Computed properties of VSn2PtSe8 (P-3m1)

The starting structure is that of SnSe2 (P-3m1), with 1/4 of the Sn replaced by Pt and 1/4 of the Sn replaced by V in one ordered arrangement.

The geometry is from r2SCAN+rVV10 (VASP, 500 eV cutoff) under symmetry constraints. Single-point runs followed with LDA (GPAW). Values from rev-vdW-DF2 (VASP) follow a separate relaxation.

Computing times, on virtual CPUs of a shared AMD EPYC server
Method | k-points | One run
r2SCAN+rVV10 (VASP) | 10×10×2 | not given
rev-vdW-DF2 (VASP) | 10×10×2 | not given
LDA (GPAW) | 10×10×2 | 5.2 min on 8 CPUs
r2SCAN+SOC (VASP) | 10×10×2 | not given
HSE06 (VASP) | 6×6×1 | not given
PBEsol+DMFT (w2dynamics) | 10×10×2 | not given
One run is the wall time to compute the 12-atom cell from scratch, at fixed geometry with those k-points, plus any analysis of its bands, orbitals and charges, which differs between methods. DMFT's k-points and times are for primitive cells, which can have fewer atoms, and one run covers its bands and all the iterations of its loop.

A machine-learned potential finds that this structure, once disturbed, distorts and gains at least 11 meV per atom. r2SCAN+rVV10 tends to overstate a metal's moments. The density of states is a broadened average over interpolated bands, and can be 20% or more from the value at the Fermi level itself. The spins were started parallel, and another order may lie lower.

Formation energy (eV/atom): r2SCAN+rVV10 gives −0.503, rev-vdW-DF2 gives −0.392
Spin moment per atom (μB): r2SCAN+rVV10 gives 0.09, rev-vdW-DF2 gives 0.10, LDA gives 0.09
Volume per atom (Å³): r2SCAN+rVV10 gives 23.73, rev-vdW-DF2 gives 23.34
Density of states within 0.4 eV of E_F (states/eV per atom): r2SCAN+rVV10 gives 0.30, rev-vdW-DF2 gives 0.38, LDA gives 0.37

It has no band gap in r2SCAN+rVV10, and the states at the Fermi level are mainly V d and Se p. Dynamical mean-field theory (PBEsol+DMFT in w2dynamics; U = 4.9 eV and J = 0.64 eV on V d; a static U of 3 eV on Se p) describes the paramagnet at 600 K. Such results depend on U and J, and some true Mott insulators stay metals. The paramagnet is a metal whose carriers scatter strongly off the large moments of V, so no mass enhancement is given. It has unscreened d moments of up to 2.4 μB.

data_VSn2PtSe8
_symmetry_space_group_name_H-M 'P-3m1'
_symmetry_Int_Tables_number 164
_cell_length_a 3.736
_cell_length_b 3.736
_cell_length_c 23.559
_cell_angle_alpha 90
_cell_angle_beta 90
_cell_angle_gamma 120
loop_
_atom_site_label
_atom_site_fract_x
_atom_site_fract_y
_atom_site_fract_z
V1 0 0 0
Se1 0.3333 0.6667 0.0589
Se2 0.6667 0.3333 0.1829
Se3 0.6667 0.3333 0.4449
Se4 0.3333 0.6667 0.3196
Sn1 0 0 0.2511
Pt1 0 0 0.5